Relaxed structures: MgRh2NiC

One point defect at a time was put into MgRh2NiC: Mg vacancy; Rh vacancy. The perfect cell has 30 atoms. Its lattice was held, and the atoms relaxed.

MgRh2NiC (P4/mmm), relaxed in PBEsol:
{"group": "P4/mmm", "cell": {"a": 4.02, "c": 3.763}, "sites": [["C", "1d", 0.5, 0.5, 0.5], ["Mg", "1a", 0, 0, 0], ["Ni", "1c", 0.5, 0.5, 0], ["Rh", "2e", 0, 0.5, 0.5]]}

A neutral Mg vacancy in MgRh2NiC (P4/mmm), 30-atom cell, relaxed in r2SCAN:
{"group": "C2/m", "cell": {"a": 11.049, "b": 8.09, "c": 8.543, "beta": 104.67}, "sites": [["C", "4e", 0.25, 0.25, 0], ["C", "8j", 0.0826, 0.2486, 0.3311], ["Mg", "2b", 0, 0.5, 0], ["Mg", "4i", 0.1648, 0, 0.6649], ["Mg", "4i", 0.1653, 0.5, 0.6689], ["Ni", "4h", 0, 0.2493, 0.5], ["Ni", "8j", 0.1688, 0.2517, 0.1678], ["Rh", "4f", 0.25, 0.25, 0.5], ["Rh", "4i", 0.0845, 0.5, 0.3346], ["Rh", "4i", 0.0848, 0, 0.3313], ["Rh", "4i", 0.2486, 0, 0.9995], ["Rh", "8j", 0.0825, 0.2494, 0.8347]]}

A neutral Mg vacancy in MgRh2NiC (P4/mmm), 30-atom cell, relaxed in PBEsol:
{"group": "C2/m", "cell": {"a": 11.014, "b": 8.04, "c": 8.533, "beta": 105.0}, "sites": [["C", "4e", 0.25, 0.25, 0], ["C", "8j", 0.0828, 0.2488, 0.3314], ["Mg", "2b", 0, 0.5, 0], ["Mg", "4i", 0.1646, 0, 0.6652], ["Mg", "4i", 0.165, 0.5, 0.669], ["Ni", "4h", 0, 0.2489, 0.5], ["Ni", "8j", 0.1685, 0.2511, 0.1675], ["Rh", "4f", 0.25, 0.25, 0.5], ["Rh", "4i", 0.0845, 0.5, 0.3342], ["Rh", "4i", 0.0849, 0, 0.33], ["Rh", "4i", 0.248, 0, 0], ["Rh", "8j", 0.082, 0.2486, 0.8357]]}

A neutral Rh vacancy in MgRh2NiC (P4/mmm), 30-atom cell, relaxed in r2SCAN:
{"group": "C2/m", "cell": {"a": 11.049, "b": 8.09, "c": 8.543, "beta": 104.67}, "sites": [["C", "2c", 0, 0, 0.5], ["C", "2d", 0, 0.5, 0.5], ["C", "4i", 0.1592, 0.5, 0.159], ["C", "4i", 0.1671, 0, 0.1656], ["Mg", "4f", 0.25, 0.25, 0.5], ["Mg", "8j", 0.0747, 0.2621, 0.8397], ["Ni", "4i", 0.0879, 0, 0.3353], ["Ni", "4i", 0.0925, 0.5, 0.3387], ["Ni", "4i", 0.246, 0, 0.9947], ["Rh", "2a", 0, 0, 0], ["Rh", "4h", 0, 0.2497, 0.5], ["Rh", "4i", 0.1632, 0.5, 0.6711], ["Rh", "4i", 0.1644, 0, 0.6722], ["Rh", "8j", 0.1747, 0.254, 0.1675]]}

A neutral Rh vacancy in MgRh2NiC (P4/mmm), 30-atom cell, relaxed in PBEsol:
{"group": "C2/m", "cell": {"a": 11.014, "b": 8.04, "c": 8.533, "beta": 105.0}, "sites": [["C", "2c", 0, 0, 0.5], ["C", "2d", 0, 0.5, 0.5], ["C", "4i", 0.1592, 0.5, 0.159], ["C", "4i", 0.1671, 0, 0.1656], ["Mg", "4f", 0.25, 0.25, 0.5], ["Mg", "8j", 0.0744, 0.263, 0.8399], ["Ni", "4i", 0.0872, 0, 0.3349], ["Ni", "4i", 0.0927, 0.5, 0.3392], ["Ni", "4i", 0.2454, 0, 0.9942], ["Rh", "2a", 0, 0, 0], ["Rh", "4h", 0, 0.2497, 0.5], ["Rh", "4i", 0.1637, 0.5, 0.6704], ["Rh", "4i", 0.1645, 0, 0.6724], ["Rh", "8j", 0.175, 0.2536, 0.1677]]}
